NaAgBr2 (P3m1)

NaAgBr2 was built from NaAgCl2 (P3m1; itself made from NaCl by substitution) by replacing Cl by Br.

r2SCAN: meta-GGA DFT (VASP), gave the structure
HSE06@PBE: hybrid DFT (GPAW), at the r2SCAN geometry
PBE: plane-wave DFT (VASP), relaxed for itself

Computing times, on virtual CPUs of a shared server
Method | k-points | One run
r2SCAN (VASP) | 7×7×1 | not given
r2SCAN (GPAW) | 7×7×1 | 2.9 min on 8 CPUs
PBE (VASP) | 7×7×1 | not given
TPSS (Quantum ESPRESSO) | 7×7×1 | not given
HSE06@PBE (GPAW) | 4×4×1 | 2.4 min on 4 CPUs
One run is the wall time to compute the 12-atom cell from scratch, at fixed geometry with those k-points, plus any analysis of its bands, orbitals and charges, which differs between methods.

The formation energy's elemental references include the Br2 molecule.

The crystal is trigonal (P3m1). Its primitive cell in extended XYZ format, in Å:
12
Lattice="4.164 0 0 -2.082 3.6062 0 0 0 20.0912" pbc="T T T"
Na 0 0 20.018
Na 0 2.404 3.388
Na 0 0 10.079
Br 2.082 1.202 1.658
Br 0 0 5.107
Br 0 2.404 8.362
Br 2.082 1.202 11.798
Br 0 0 15.05
Br 0 2.404 18.301
Ag 2.082 1.202 6.734
Ag 0 2.404 13.428
Ag 2.082 1.202 16.67

Na has 6 Br at 2.95 to 2.96 Å; Ag has 6 Br at 2.90 to 2.91 Å.

Property | Method and value
Band gap (eV) | r2SCAN gives 2.31, HSE06@PBE gives 3.02, PBE gives 1.70
Formation energy (eV/atom) | r2SCAN gives −1.217, PBE gives −1.012
Volume per atom (Å³) | r2SCAN gives 25.14, PBE gives 26.15
Harmonic-mean electron mass (m_e) | r2SCAN gives 0.317, PBE gives 0.289
Harmonic-mean hole mass (m_e) | r2SCAN gives 1.16, PBE gives 1.15

In r2SCAN the gap is direct; the valence edge is mainly Ag d and Br p; the conduction edge is mainly Ag s and Br s. Local-orbital vdW-DF2 in the program SIESTA disagrees on the volume per atom, giving 28.04 Å³.

At 0 K, the machine-learned potential PET-MAD-S 1.6 finds no imaginary vibration in a supercell of 48 atoms.